Relaxed structures from a DFT study of interstitial Co in GaAs (F-43m)

They can include metastable forms and reference structures, such as a clean host or a free molecule. Learned potentials proposed many of the starting structures, and made any amorphous part.

A periodic cell (As64CoGa64, charge +1, atomic moments summing to 1.9 μB), relaxed in r2SCAN:
129
Lattice="-11.336 0 11.336 0 11.336 11.336 -11.336 11.336 0" pbc="T T T"
Ga -0.01 0.012 0.01
Ga -2.825 2.825 0.009
Ga -5.654 5.655 -0.001
Ga -2.825 0.012 2.824
Ga -5.662 2.838 2.835
Ga -0.01 2.824 2.824
Ga -8.5 5.671 2.833
Ga -2.835 5.662 2.835
Ga -11.336 8.509 2.834
Ga -5.67 8.501 2.831
Ga -8.51 11.334 2.836
As -7.084 7.087 4.248
As -4.254 4.256 4.255
As -9.916 9.914 4.254
As -12.753 12.753 4.253
Ga -5.654 0.007 5.653
Ga -8.5 2.836 5.67
Ga -2.834 2.837 5.662
Ga -11.338 5.671 5.67
Ga -5.67 5.673 5.67
Ga -8.5 8.499 5.671
Ga -2.831 8.501 5.67
Ga -11.335 11.334 5.661
Ga -5.67 11.336 5.67
Ga -8.517 14.168 5.654
As -7.085 4.253 7.084
As -9.923 7.087 7.085
As -4.247 7.087 7.084
As -12.754 9.918 7.079
As -7.085 9.92 7.085
As -15.587 12.756 7.083
As -9.919 12.751 7.082
As -12.752 15.589 7.081
Ga -8.517 0.007 8.516
Ga -11.336 2.838 8.508
Ga -5.671 2.836 8.499
Ga -14.173 5.655 8.516
Ga -8.5 5.673 8.499
Ga -2.833 5.671 8.5
Ga -11.34 8.501 8.5
Ga -5.67 8.499 8.499
Ga -14.156 11.35 8.489
Ga -8.5 11.336 8.5
Ga -2.836 11.335 8.509
Ga -11.349 14.158 8.49
Ga -5.654 14.167 8.517
Ga -16.951 8.561 8.557
Ga -8.556 16.947 8.557
As -9.916 4.256 9.915
As -12.755 7.082 9.918
As -7.086 7.087 9.921
As -9.914 9.913 9.914
As -4.253 9.913 9.915
As -18.423 12.756 9.919
As -12.753 12.754 9.926
As -7.082 12.752 9.919
As -15.592 15.593 9.913
As -12.753 18.426 9.917
As -15.555 9.956 9.951
As -9.954 15.554 9.953
Ga -8.508 2.837 11.335
Ga -11.336 5.662 11.334
Ga -5.67 5.671 11.337
Ga -14.159 8.492 11.347
Ga -8.5 8.501 11.338
Ga -2.834 8.508 11.336
Ga -11.33 11.33 11.329
Ga -5.66 11.334 11.334
Ga -14.176 14.178 11.33
Ga -8.49 14.158 11.349
Ga -11.349 17.018 11.349
Ga -8.518 19.853 11.335
Ga -17.018 11.35 11.351
As -12.753 4.253 12.752
As -15.587 7.082 12.752
As -9.92 7.082 12.753
As -18.427 9.918 12.753
As -12.753 9.926 12.753
As -7.079 9.919 12.752
As -21.252 12.754 12.753
As -15.579 12.754 12.753
As -9.927 12.754 12.753
As -4.254 12.754 12.753
As -18.424 15.589 12.753
As -12.753 15.582 12.753
As -7.082 15.589 12.753
As -15.588 18.425 12.752
As -9.918 18.425 12.754
As -12.753 21.255 12.753
Ga -8.516 5.655 14.17
Ga -11.348 8.492 14.158
Ga -5.652 8.517 14.17
Ga -14.176 11.329 14.176
Ga -8.489 11.35 14.155
Ga -17.017 14.157 14.157
Ga -11.33 14.178 14.176
Ga -14.157 17.018 14.157
As -12.751 7.081 15.587
As -15.592 9.913 15.592
As -9.952 9.956 15.554
As -18.424 12.752 15.587
As -12.753 12.754 15.579
As -7.083 12.756 15.586
As -21.265 15.576 15.575
As -15.554 15.554 15.553
As -9.914 15.593 15.592
As -18.42 18.422 15.589
As -12.752 18.426 15.588
As -15.578 21.27 15.577
Ga -8.557 8.562 16.948
Ga -11.333 5.655 16.99
Ga -11.351 11.35 17.017
Ga -14.158 14.158 17.016
Ga -16.951 16.948 16.95
Ga -14.173 19.853 16.988
As -12.753 9.918 18.427
As -15.587 12.752 18.423
As -9.92 12.756 18.423
As -18.421 15.585 18.421
As -12.754 15.589 18.424
As -21.251 18.422 18.422
Co -18.427 18.44 18.419
As -15.591 18.422 18.42
As -18.421 21.26 18.421
Ga -22.669 19.854 19.854
As -12.753 12.754 21.253
As -15.577 15.577 21.265
As -18.422 18.422 21.253
As -21.264 21.27 21.265

A periodic cell (As64CoGa64, charge -1), relaxed in r2SCAN:
129
Lattice="-11.336 0 11.336 0 11.336 11.336 -11.336 11.336 0" pbc="T T T"
Ga -8.507 8.511 0.026
Ga 0.001 2.835 2.835
As -4.25 4.248 4.248
As -7.084 7.082 4.246
As -9.923 9.921 4.25
As -12.757 12.754 4.249
Ga -5.667 5.664 5.665
Ga -8.502 8.501 5.661
Ga -11.338 11.338 5.668
Ga -14.174 14.169 5.674
Ga -8.486 14.151 5.663
As -7.085 4.247 7.083
As -9.917 7.083 7.081
As -4.248 7.082 7.082
As -12.755 9.918 7.08
As -7.084 9.915 7.082
As -15.588 12.741 7.079
As -9.92 12.754 7.084
As -12.747 15.586 7.079
Ga -8.51 0.027 8.506
Ga -8.503 5.663 8.501
Ga -11.339 8.5 8.498
Ga -5.664 8.501 8.5
Ga -0.03 8.513 8.503
Ga -14.181 11.326 8.509
Ga -8.502 11.336 8.499
Ga -17.006 14.157 8.498
Ga -11.328 14.182 8.508
Ga -5.667 14.152 8.484
Ga -14.163 17.002 8.5
As -9.924 4.253 9.922
As -12.755 7.085 9.918
As -7.083 7.082 9.915
As -15.616 9.897 9.891
As -9.916 9.912 9.915
As -4.253 9.922 9.921
As -12.745 12.745 9.913
As -18.426 12.762 9.932
As -7.087 12.754 9.918
As -15.583 15.577 9.906
As -9.898 15.614 9.895
As -12.764 18.425 9.928
Ga -8.504 2.837 11.342
Ga -11.342 5.67 11.338
Ga -14.189 8.507 11.323
Ga -8.499 8.499 11.338
Ga -2.836 8.502 11.34
Ga -17.008 11.324 11.324
Ga -11.336 11.329 11.336
Ga -5.671 11.339 11.337
Ga -14.163 14.162 11.328
Ga -8.51 14.184 11.325
Ga -2.837 14.172 11.332
Ga -16.998 16.994 11.325
Ga -11.326 17.01 11.323
As -15.591 7.078 12.746
As -12.75 9.905 12.747
As -15.581 12.74 12.739
As -9.913 12.747 12.743
As -18.413 15.579 12.745
As -12.742 15.582 12.739
As -7.082 15.587 12.747
As -15.58 18.409 12.741
As -12.757 4.25 12.755
As -9.92 7.084 12.753
As -18.428 9.936 12.765
As -7.082 9.918 12.753
As -21.262 12.754 12.753
As -4.251 12.755 12.755
As -9.931 18.425 12.762
As -12.755 21.262 12.752
Ga -14.173 5.676 14.171
Ga -8.487 5.666 14.153
Ga -17.008 8.501 14.159
Ga -11.326 8.507 14.185
Ga -19.839 11.345 14.175
Ga -14.164 11.327 14.161
Ga -8.51 11.326 14.179
Ga -2.838 11.332 14.172
Ga -16.991 14.162 14.161
Ga -11.331 14.163 14.161
Ga -5.676 14.169 14.172
Ga -14.164 16.991 14.162
Ga -8.503 17.003 14.161
Ga -16.998 19.82 14.151
Ga -11.343 19.838 14.17
As -12.747 7.078 15.589
As -15.58 9.905 15.579
As -9.895 9.897 15.612
As -18.409 12.745 15.58
As -12.743 12.741 15.578
As -7.081 12.742 15.586
As -21.23 15.576 15.576
As -15.587 15.585 15.584
As -9.908 15.576 15.581
As -18.409 18.41 15.559
As -12.743 18.408 15.578
As -15.581 21.231 15.579
Ga -14.16 8.501 17.006
Ga -16.996 11.324 16.995
Ga -11.327 11.325 17.004
Ga -14.164 14.163 16.988
Ga -8.5 14.156 17.005
Ga -22.651 16.98 16.986
Ga -17.012 17.009 17.01
Ga -11.327 16.993 16.996
Ga -19.802 19.794 17.011
Ga -14.152 19.82 16.995
Ga -16.991 22.645 16.99
As -12.769 9.938 18.425
As -15.583 12.747 18.407
As -9.937 12.764 18.424
As -18.412 15.556 18.408
As -12.749 15.58 18.41
As -21.341 18.442 18.416
As -15.56 18.411 18.405
As -18.44 21.32 18.431
Co -19.342 19.287 19.351
Ga -14.178 11.346 19.837
Ga -11.345 14.175 19.838
Ga -19.802 17.004 19.803
Ga -14.156 17.003 19.821
Ga -17.013 19.794 19.799
As -15.578 15.576 21.227
As -21.245 21.245 21.242
As -12.755 12.754 21.259
As -18.417 18.438 21.344
Ga -16.985 16.978 22.651
Ga -22.663 22.663 22.66

A periodic cell (As64CoGa64, atomic moments summing to 1.1 μB), relaxed in r2SCAN:
129
Lattice="-11.336 0 11.336 0 11.336 11.336 -11.336 11.336 0" pbc="T T T"
Ga -2.839 2.839 0
Ga -5.672 2.836 2.837
Ga -2.834 5.667 2.833
Ga -11.338 8.507 2.833
As -4.247 4.24 4.246
As -7.065 7.066 4.233
As -9.918 9.921 4.247
As -12.747 12.747 4.246
Ga -8.498 8.471 5.621
Ga -8.502 2.832 5.674
Ga -11.334 5.677 5.667
Ga -5.659 5.65 5.664
Ga 0 5.667 5.669
Ga -14.169 8.501 5.668
Ga -2.837 8.506 5.671
Ga -17.002 11.334 5.668
Ga -11.335 11.334 5.67
Ga -14.166 14.161 5.664
Ga -8.504 14.173 5.673
As -7.085 4.252 7.086
As -9.908 7.089 7.076
As -4.237 7.055 7.074
As -12.751 9.916 7.085
As -7.173 9.904 7.109
As -15.586 12.752 7.084
As -9.932 12.766 7.084
As -12.748 15.577 7.082
Co -5.163 10.783 7.983
Ga -8.501 -0.001 8.5
Ga -5.668 2.832 8.501
Ga -8.506 5.666 8.503
Ga -5.662 8.419 8.497
Ga -17.002 8.501 8.499
Ga -11.335 8.497 8.497
Ga -14.17 11.334 8.5
Ga -8.546 11.346 8.516
Ga -11.34 14.171 8.506
Ga -14.164 16.986 8.495
As -9.916 4.242 9.918
As -12.75 7.08 9.915
As -7.096 7.073 9.933
As -15.586 9.918 9.917
As -9.938 9.912 9.931
As -7.08 12.745 9.911
As -18.419 12.75 9.917
As -12.758 12.752 9.921
As -15.588 15.586 9.918
As -9.916 15.587 9.918
As -12.735 18.405 9.899
As -4.274 9.915 10
Ga -17.006 5.675 11.338
Ga -11.335 5.66 11.332
Ga -19.837 8.51 11.334
Ga -14.166 8.5 11.33
Ga -8.507 8.505 11.342
Ga -17.002 11.335 11.334
Ga -11.34 11.339 11.34
Ga -0.004 11.336 11.331
Ga -19.837 14.163 11.337
Ga -14.176 14.168 11.336
Ga -8.497 14.169 11.33
Ga -17.004 17 11.341
Ga -11.329 17 11.338
Ga -14.13 19.808 11.328
Ga -5.682 11.352 11.38
As -15.584 7.085 12.749
As -12.746 9.913 12.748
As -12.759 15.59 12.748
As -15.581 18.427 12.743
As -9.919 18.43 12.749
As -12.753 21.255 12.749
As -12.751 4.25 12.755
As -9.919 7.074 12.752
As -18.417 9.92 12.753
As -7.095 9.914 12.77
As -21.253 12.745 12.752
As -15.589 12.751 12.757
As -9.918 12.758 12.752
As -4.247 12.767 12.767
As -18.419 15.578 12.753
As -7.085 15.588 12.751
Ga -16.994 8.504 14.161
Ga -11.334 8.495 14.169
Ga -19.832 11.336 14.173
Ga -14.168 11.325 14.156
Ga -8.505 11.34 14.173
Ga -2.835 11.334 14.169
Ga -22.668 14.166 14.167
Ga -17.009 14.161 14.178
Ga -11.326 14.184 14.161
Ga -19.835 16.997 14.169
Ga -14.17 17.013 14.165
Ga -8.507 17.001 14.161
Ga -17 19.835 14.171
As -12.753 7.082 15.587
As -15.579 9.917 15.575
As -9.912 9.915 15.58
As -18.421 12.746 15.604
As -12.726 12.734 15.559
As -7.086 12.754 15.592
As -21.257 15.586 15.586
As -15.585 15.59 15.575
As -9.914 15.591 15.594
As -18.418 18.416 15.584
As -12.752 18.426 15.584
As -15.585 21.252 15.587
Ga -14.112 14.188 16.941
Ga -16.983 11.335 16.988
Ga -11.322 11.326 17
Ga -17 17.002 17.002
Ga -19.833 19.836 17
As -12.743 9.92 18.412
As -9.924 12.752 18.423
As -15.566 12.859 18.404
As -18.428 15.598 18.42
As -12.744 15.588 18.415
As -21.251 18.422 18.418
As -15.586 18.418 18.419
As -18.419 21.254 18.419
Ga -11.328 8.506 19.827
Ga -14.154 11.342 19.814
Ga -17.013 14.201 19.848
Ga -11.344 14.164 19.843
Ga -19.84 17.011 19.839
Ga -14.167 17.002 19.832
As -12.767 12.747 21.256
As -15.586 15.601 21.262
As -18.422 18.427 21.255
As -21.257 21.256 21.251

A periodic cell (As27CoGa27, charge +1, atomic moments summing to 1.8 μB), relaxed in r2SCAN:
55
Lattice="-8.502 0 8.502 0 8.502 8.502 -8.502 8.502 0" pbc="T T T"
Ga -5.665 5.654 0.02
Ga -8.486 8.483 0.023
Ga -5.671 2.826 2.849
Ga -2.872 5.647 2.838
Ga -8.485 5.655 2.844
Ga -11.302 8.489 2.844
Ga -5.657 8.488 2.848
Ga -8.492 11.284 2.82
As -4.261 4.235 4.266
As -7.072 7.075 4.257
As -9.899 9.904 4.261
Ga -8.489 2.83 5.669
Ga -11.313 5.656 5.664
Ga -5.657 5.673 5.676
Ga -8.48 8.49 5.67
Ga -11.338 11.312 5.652
Ga -5.601 11.324 5.733
Ga -2.853 8.583 5.752
Ga -8.562 14.181 5.783
As -7.065 4.236 7.074
As -9.909 7.081 7.076
As -4.24 7.08 7.107
As -12.748 9.9 7.075
As -7.08 9.924 7.09
As -9.93 12.7 7.105
Ga -11.306 2.847 8.531
Ga -8.491 5.651 8.46
Ga -11.343 8.477 8.489
Ga -5.602 8.581 8.497
Ga -14.17 11.31 8.485
Ga -8.486 11.319 8.522
Ga -11.311 14.17 8.504
As -7.042 7.074 9.845
As -9.879 4.273 9.95
As -12.753 7.078 9.922
As -15.563 9.896 9.918
As -9.932 9.898 9.903
As -12.703 12.695 9.88
As -7.078 12.737 9.931
As -9.899 15.57 9.931
As -4.211 9.936 9.96
Ga -8.531 8.541 11.344
Ga -14.033 14.161 11.261
Ga -11.312 11.32 11.352
Co -7.894 6.193 11.967
As -15.551 12.676 12.743
As -10.022 7.086 12.798
As -12.745 9.92 12.756
As -7.082 9.902 12.761
As -9.902 12.741 12.755
As -12.725 15.58 12.754
Ga -14.165 16.984 14.165
As -9.877 9.936 15.629
As -12.716 12.769 15.619
As -15.573 15.58 15.609

A periodic cell (As27CoGa27, charge +1, atomic moments summing to 1.9 μB), relaxed in r2SCAN:
55
Lattice="-8.502 0 8.502 0 8.502 8.502 -8.502 8.502 0" pbc="T T T"
Ga -2.844 2.846 0.044
Ga -8.452 5.77 2.709
As -4.238 4.238 4.221
As -7.068 7.089 4.227
As -9.911 9.912 4.225
Ga -8.409 2.839 5.627
Ga -2.822 2.827 5.637
Ga -5.648 5.657 5.625
Ga -2.827 8.443 5.635
Ga -8.508 8.486 5.633
Ga -5.716 11.332 5.684
As -7.048 4.256 7.069
As -9.902 7.057 7.058
As -4.246 7.067 7.06
As -12.731 9.911 7.054
As -7.095 9.877 7.074
As -9.908 12.74 7.055
Ga -8.487 5.656 8.478
Ga -2.822 5.651 8.461
Ga -14.242 5.77 8.501
Ga -11.323 8.487 8.457
Ga -5.656 8.486 8.479
Ga -14.13 11.338 8.469
Ga -8.495 11.327 8.468
As -9.941 15.623 9.85
As -9.898 4.256 9.912
As -12.734 7.092 9.893
As -7.071 7.072 9.891
As -9.888 9.88 9.874
As -4.252 9.899 9.907
As -15.596 9.958 9.867
As -7.076 12.749 9.877
As -12.728 12.751 9.899
Ga -14.23 8.488 11.235
Ga -8.495 2.837 11.329
Ga -11.338 5.659 11.313
Ga -5.653 5.663 11.306
Ga -8.482 8.486 11.309
Ga -2.83 8.501 11.322
Ga -11.277 11.334 11.256
Ga -5.658 11.342 11.305
As -9.903 7.069 12.717
As -12.766 9.865 12.704
As -7.051 9.897 12.714
As -15.566 12.752 12.732
As -9.787 12.764 12.668
As -12.731 15.56 12.729
Co -11.583 11.619 13.856
Ga -8.5 5.65 14.139
Ga -11.317 14.158 14.132
Ga -14.135 17.001 14.134
As -9.962 9.977 15.507
As -15.611 15.623 15.519
As -12.8 12.758 15.655
Ga -8.511 8.546 16.951

A periodic cell (As27CoGa27, charge +1, atomic moments summing to 1.9 μB), relaxed in r2SCAN:
55
Lattice="-8.502 0 8.502 0 8.502 8.502 -8.502 8.502 0" pbc="T T T"
Ga -5.673 5.648 0.026
Ga -8.444 5.674 2.797
Ga -2.829 5.653 2.849
Ga -8.496 11.31 2.86
As -6.95 7.098 4.144
As -4.224 4.199 4.246
As -9.903 9.866 4.261
Ga -5.6 5.655 5.632
Co -8.38 5.896 5.678
Ga -8.487 8.452 5.667
Ga -2.817 8.47 5.675
Ga -11.306 11.306 5.673
Ga -5.681 11.305 5.684
Ga -8.496 14.142 5.684
As -7.118 4.253 7.084
As -4.241 7.065 7.091
As -12.763 9.919 7.067
As -7.081 9.861 7.09
As -9.907 12.724 7.093
As -9.999 7.052 7.156
Ga -5.664 8.466 8.515
Ga -14.134 11.343 8.514
Ga -8.488 11.306 8.494
Ga -2.843 11.293 8.527
Ga -11.316 14.153 8.498
Ga -8.488 16.974 8.514
Ga -8.543 5.658 8.586
Ga -11.382 8.578 8.551
As -12.739 7.071 9.926
As -7.082 7.065 9.943
As -15.593 9.939 9.898
As -9.889 9.916 9.941
As -4.251 9.872 9.94
As -7.069 12.701 9.927
As -12.739 12.767 9.931
As -9.913 15.568 9.93
As -9.936 4.201 9.953
Ga -14.061 8.631 11.266
Ga -11.312 11.355 11.327
Ga -8.504 8.472 11.358
Ga -5.66 11.295 11.351
Ga -14.178 14.146 11.36
Ga -11.334 16.967 11.355
As -9.91 7.053 12.768
As -12.696 9.948 12.79
As -7.078 9.885 12.764
As -15.585 12.724 12.772
As -9.884 12.769 12.817
As -12.763 15.565 12.772
Ga -8.507 11.25 14.191
Ga -11.415 14.127 14.213
Ga -14.181 16.971 14.192
As -9.926 9.88 15.619
As -12.781 12.698 15.632
As -15.584 15.555 15.607

A periodic cell (As27CoGa27, charge -1), relaxed in r2SCAN:
55
Lattice="-8.502 0 8.502 0 8.502 8.502 -8.502 8.502 0" pbc="T T T"
Ga -2.823 0.036 2.821
Ga -8.458 5.688 2.82
Ga -2.874 5.612 2.881
Ga -5.669 8.503 2.855
Ga -8.491 11.297 2.877
As -4.286 4.192 4.291
As -7.077 7.109 4.277
As -9.883 9.874 4.297
Ga -8.497 2.846 5.655
Ga -5.679 5.673 5.686
Ga -11.201 5.821 5.683
Ga -2.848 8.503 5.678
Ga -11.316 11.3 5.689
Ga -8.492 14.12 5.692
Ga -8.346 8.594 5.755
As -6.844 10.229 6.83
As -7.1 4.25 7.104
As -4.276 7.116 7.088
As -12.759 9.895 7.104
As -9.901 12.71 7.113
As -9.823 7.184 7.271
Co -8.138 8.806 8.14
Ga -5.755 8.605 8.361
Ga -8.395 11.253 8.394
Ga -5.658 2.841 8.5
Ga -2.828 5.686 8.465
Ga -16.996 8.501 8.498
Ga -2.86 11.307 8.498
Ga -5.687 14.125 8.491
Ga -8.567 5.553 8.572
Ga -11.443 8.436 8.571
As -7.267 7.183 9.824
As -9.856 9.79 9.845
As -15.575 9.918 9.923
As -4.288 9.889 9.882
As -7.106 12.712 9.896
As -12.741 12.79 9.889
As -9.912 15.594 9.912
As -9.971 4.164 9.986
As -12.821 7.011 9.974
Ga -5.696 5.808 11.208
Ga -11.203 11.368 11.203
Ga -5.688 11.306 11.315
Ga -8.574 8.438 11.431
As -12.624 9.932 12.634
As -15.562 12.835 12.659
As -9.882 12.796 12.737
As -12.735 15.611 12.729
As -9.967 7.015 12.825
As -7.107 9.897 12.752
Ga -13.905 11.56 13.929
Ga -5.664 8.498 14.157
As -9.912 9.922 15.58
As -12.635 12.851 15.571
As -15.582 15.573 15.583

A periodic cell (As27CoGa27, atomic moments summing to 1.1 μB), relaxed in r2SCAN:
55
Lattice="-8.502 0 8.502 0 8.502 8.502 -8.502 8.502 0" pbc="T T T"
Ga -0.047 2.826 2.831
Ga -2.85 5.637 2.83
As -4.287 4.24 4.228
As -7.102 7.104 4.223
As -9.95 9.901 4.23
Ga -2.861 2.829 5.642
Ga -0.05 5.636 5.632
Ga -5.69 5.684 5.634
Ga -8.52 8.501 5.647
As -7.105 4.276 7.051
As -9.935 7.098 7.061
As -4.271 7.099 7.051
As -12.784 9.919 7.062
As -7.107 9.927 7.054
As -9.949 12.743 7.07
Ga -5.682 2.873 8.465
Ga -8.529 5.674 8.478
Ga -2.855 5.686 8.471
Ga -11.346 8.514 8.477
Ga -5.692 8.511 8.47
Ga -8.526 11.328 8.481
Ga -5.677 14.111 8.454
Co -14.884 7.773 9.156
As -9.936 4.245 9.892
As -12.703 7.098 9.923
As -7.109 7.094 9.888
As -9.944 9.927 9.897
As -4.273 9.927 9.887
As -15.605 9.99 9.889
As -7.106 12.741 9.885
As -12.771 12.78 9.887
As -9.943 15.607 9.883
Ga -5.7 5.676 11.306
Ga -8.531 8.501 11.31
Ga -2.867 8.501 11.299
Ga -5.7 11.328 11.305
Ga -11.353 11.364 11.3
Ga -8.517 14.188 11.296
Ga -14.161 8.545 11.362
As -9.942 7.08 12.726
As -7.115 9.925 12.723
As -12.754 9.956 12.738
As -15.611 12.749 12.719
As -9.944 12.782 12.725
As -12.782 15.598 12.714
Ga -11.351 8.507 14.132
Ga -5.696 8.512 14.124
Ga -14.196 11.351 14.143
Ga -8.518 11.364 14.131
Ga -11.36 14.206 14.14
As -9.953 9.954 15.535
As -12.762 12.759 15.545
As -15.642 15.599 15.482
Ga -8.58 8.547 16.943
Ga -11.361 11.35 16.975

A periodic cell (As64CoGa64, atomic moments summing to 1.1 μB), relaxed in r2SCAN:
129
Lattice="-11.336 0 11.336 0 11.336 11.336 -11.336 11.336 0" pbc="T T T"
Ga -11.334 11.333 0.002
Ga -5.668 2.84 2.828
Ga -8.498 5.668 2.831
Ga -2.836 5.665 2.846
Ga -8.51 11.33 2.844
Ga -11.338 14.158 2.845
Ga -5.671 8.493 2.851
As -4.256 4.252 4.253
As -7.086 7.076 4.259
As -9.925 9.914 4.259
As -12.756 12.744 4.259
Ga -5.656 0.011 5.658
Ga -8.502 2.834 5.668
Ga -2.832 2.842 5.663
Ga -11.328 5.684 5.661
Ga -5.669 5.663 5.676
Ga -8.495 8.501 5.668
Ga -2.834 8.5 5.67
Ga -11.346 11.323 5.679
Ga -5.669 11.333 5.667
Ga -8.512 14.158 5.671
As -7.088 4.247 7.091
As -9.906 7.087 7.082
As -4.252 7.083 7.088
As -12.765 9.905 7.099
As -7.083 9.919 7.086
As -9.926 12.743 7.089
As -15.583 12.768 7.076
As -12.75 15.59 7.084
Ga -8.508 0.008 8.506
Ga -11.334 2.832 8.508
Ga -8.503 5.665 8.507
Ga -11.306 8.509 8.505
Ga -5.67 8.499 8.505
Ga -0.001 8.5 8.503
Ga -8.495 11.338 8.503
Ga -2.835 11.331 8.504
Ga -14.161 11.368 8.496
Ga -5.672 14.148 8.51
Ga -17.003 14.167 8.505
Ga -11.329 14.179 8.501
Ga -14.17 17.001 8.504
Ga -8.513 17.002 8.505
Co -14.859 7.767 9.185
As -9.914 4.244 9.925
As -12.67 7.093 9.948
As -7.085 7.082 9.923
As -9.904 9.93 9.92
As -4.252 9.915 9.922
As -15.584 9.988 9.919
As -18.416 12.746 9.922
As -7.088 12.745 9.928
As -12.741 12.769 9.917
As -15.589 15.586 9.922
As -9.92 15.589 9.925
As -12.754 18.419 9.921
Ga -16.988 5.681 11.322
Ga -8.504 8.498 11.338
Ga -11.325 11.348 11.327
Ga -5.672 11.326 11.341
Ga -2.841 14.149 11.341
Ga -19.833 14.162 11.338
Ga -14.171 14.168 11.336
Ga -8.495 14.176 11.337
Ga -17.008 16.997 11.342
Ga -11.343 16.999 11.338
Ga -14.171 19.835 11.339
Ga -8.517 19.829 11.34
Ga -11.334 5.624 11.372
Ga -14.144 8.525 11.398
Ga -17.034 11.323 11.37
As -7.073 15.602 12.743
As -12.771 4.229 12.769
As -15.585 7.087 12.775
As -9.919 7.077 12.753
As -18.436 9.897 12.77
As -12.735 9.944 12.766
As -7.088 9.911 12.758
As -15.588 12.747 12.751
As -4.259 12.745 12.756
As -21.254 12.751 12.757
As -9.913 12.76 12.754
As -18.426 15.582 12.76
As -12.759 15.583 12.757
As -15.59 18.417 12.754
As -9.926 18.412 12.755
As -12.752 21.255 12.752
Ga -8.502 5.668 14.172
Ga -11.33 8.498 14.169
Ga -14.171 11.344 14.178
Ga -8.501 11.336 14.17
Ga -2.833 11.338 14.164
Ga -17.004 14.162 14.167
Ga -11.334 14.171 14.172
Ga -14.174 17.001 14.172
Ga -17.004 19.834 14.173
Ga -11.334 19.837 14.164
As -12.75 7.087 15.588
As -15.585 9.919 15.589
As -9.916 9.916 15.587
As -18.424 12.751 15.588
As -12.751 12.757 15.593
As -7.083 12.759 15.583
As -21.254 15.583 15.587
As -15.591 15.579 15.584
As -9.917 15.59 15.587
As -18.418 18.412 15.589
As -12.748 18.423 15.574
As -15.586 21.265 15.573
Ga -11.334 5.667 17.003
Ga -11.333 11.333 17.003
Ga -14.175 14.168 17.004
Ga -17.04 16.957 17.004
Ga -19.834 19.833 17
Ga -14.17 19.843 16.975
As -15.614 18.427 18.336
As -12.752 9.919 18.421
As -15.587 12.748 18.421
As -9.923 12.757 18.421
As -18.436 15.564 18.441
As -12.736 15.583 18.406
As -21.255 18.423 18.42
As -18.432 21.281 18.405
Ga -14.156 16.935 19.823
Ga -17.065 19.862 19.812
As -12.752 12.748 21.256
As -15.589 15.554 21.258
As -18.441 18.423 21.254
As -21.255 21.254 21.255

A periodic cell (As64CoGa64, atomic moments summing to 1.1 μB), relaxed in r2SCAN:
129
Lattice="-11.336 0 11.336 0 11.336 11.336 -11.336 11.336 0" pbc="T T T"
Ga -0.001 0.001 -0.001
Ga -2.832 0.009 2.825
Ga -2.846 5.668 2.849
Ga -11.331 8.503 2.83
Ga -8.506 11.336 2.84
Ga -11.334 14.161 2.843
Ga -5.672 8.491 2.852
As -4.26 4.249 4.255
As -7.088 7.075 4.258
As -9.92 9.919 4.253
As -12.752 12.748 4.255
Ga -2.832 2.841 5.662
Ga -11.33 5.674 5.665
Ga -5.673 5.661 5.678
Ga -0.001 5.668 5.667
Ga -8.495 8.504 5.664
Ga -2.837 8.499 5.671
Ga -16.998 11.33 5.673
Ga -11.339 11.329 5.674
Ga -5.666 11.336 5.668
Ga -8.508 14.162 5.667
As -7.091 4.245 7.094
As -9.905 7.086 7.076
As -4.253 7.081 7.088
As -12.765 9.912 7.093
As -7.082 9.92 7.085
As -9.921 12.75 7.086
As -15.587 12.768 7.072
As -12.751 15.588 7.084
Ga -11.339 2.835 8.503
Ga -8.504 5.669 8.507
Ga -11.307 8.511 8.493
Ga -5.668 8.502 8.503
Ga -8.495 11.341 8.501
Ga -2.836 11.334 8.505
Ga -14.158 11.379 8.496
Ga -17.003 14.166 8.506
Ga -11.332 14.174 8.501
Ga -5.67 14.155 8.512
Ga -14.17 17.001 8.504
Ga -8.527 16.995 8.514
Ga -11.339 19.834 8.506
Co -14.69 7.986 9.006
As -9.915 4.243 9.923
As -12.659 7.074 9.943
As -7.084 7.083 9.92
As -9.907 9.928 9.918
As -4.253 9.918 9.923
As -15.591 9.999 9.909
As -18.418 12.742 9.92
As -7.088 12.748 9.928
As -12.737 12.765 9.922
As -15.588 15.585 9.921
As -9.928 15.578 9.93
As -12.755 18.417 9.923
Ga -16.998 5.67 11.332
Ga -8.504 8.498 11.335
Ga -11.329 11.338 11.334
Ga -5.674 11.328 11.343
Ga -19.831 14.163 11.336
Ga -14.173 14.164 11.336
Ga -8.502 14.169 11.344
Ga -2.846 14.159 11.334
Ga -17.004 17.002 11.338
Ga -11.347 16.995 11.344
Ga -14.17 19.838 11.338
Ga -8.527 19.826 11.346
Ga -11.324 5.611 11.39
Ga -14.169 8.49 11.368
Ga -17.04 11.33 11.376
As -12.749 9.92 12.746
As -12.776 4.229 12.775
As -15.595 7.081 12.77
As -9.917 7.082 12.759
As -18.438 9.895 12.77
As -7.092 9.911 12.758
As -15.586 12.745 12.756
As -21.254 12.751 12.753
As -9.917 12.751 12.761
As -4.259 12.751 12.753
As -18.419 15.584 12.754
As -12.762 15.578 12.76
As -7.081 15.587 12.755
As -15.587 18.42 12.754
As -9.928 18.409 12.761
As -12.751 21.256 12.752
Ga -11.34 8.5 14.17
Ga -14.167 11.331 14.171
Ga -8.505 11.33 14.178
Ga -17.001 14.166 14.168
Ga -11.339 14.165 14.176
Ga -5.675 14.165 14.175
Ga -19.833 17.004 14.172
Ga -14.173 17.004 14.174
Ga -8.502 16.996 14.173
Ga -17.004 19.835 14.172
As -12.755 7.084 15.589
As -15.587 9.917 15.589
As -9.922 9.911 15.593
As -12.755 12.749 15.594
As -7.087 12.745 15.596
As -18.419 12.752 15.587
As -21.253 15.587 15.587
As -15.588 15.581 15.589
As -9.919 15.581 15.591
As -18.419 18.419 15.593
As -12.739 18.419 15.573
As -15.587 21.268 15.568
Ga -11.338 11.331 17.008
Ga -14.169 14.172 17.01
Ga -8.505 14.163 17.01
Ga -17.045 16.956 17.002
Ga -19.836 19.837 17.013
Ga -14.159 19.848 16.96
As -15.599 18.432 18.329
As -12.756 9.915 18.425
As -9.923 12.748 18.426
As -15.587 12.751 18.423
As -18.44 15.569 18.444
As -12.748 15.596 18.42
As -21.259 18.418 18.423
As -18.412 21.246 18.429
Ga -14.169 16.979 19.843
Ga -19.836 22.663 19.836
Ga -17.061 19.799 19.867
As -12.755 12.753 21.255
As -15.593 15.573 21.254
As -18.461 18.399 21.276
As -21.258 21.253 21.257
